Relaxed structures: MnFePtNi

In MnFePtNi, every Ni atom was replaced by Co or Pd. Each began in the structure of MnFePtNi, and the atoms and the lattice relaxed within its symmetry.

MnFePtCo (Pmmm), spin-polarized, relaxed in PBE (VASP):
{"group": "Pmmm", "cell": {"a": 3.216, "b": 4.059, "c": 4.092}, "sites": [["Co", "1b", 0.5, 0, 0], ["Fe", "1e", 0, 0.5, 0], ["Mn", "1c", 0, 0, 0.5], ["Pt", "1h", 0.5, 0.5, 0.5]]}

MnFePtPd (Pmmm), spin-polarized, not the ground state, relaxed in PBE (VASP):
{"group": "Pmmm", "cell": {"a": 3.65, "b": 3.959, "c": 3.997}, "sites": [["Fe", "1c", 0, 0, 0.5], ["Mn", "1e", 0, 0.5, 0], ["Pd", "1b", 0.5, 0, 0], ["Pt", "1h", 0.5, 0.5, 0.5]]}

MnFePtPd (Pmmm), held on the lattice of MnFePtNi, spin-polarized, relaxed in PBE (VASP):
{"group": "Pmmm", "cell": {"a": 3.659, "b": 3.776, "c": 3.794}, "sites": [["Fe", "1e", 0, 0.5, 0], ["Mn", "1c", 0, 0, 0.5], ["Pd", "1b", 0.5, 0, 0], ["Pt", "1h", 0.5, 0.5, 0.5]]}
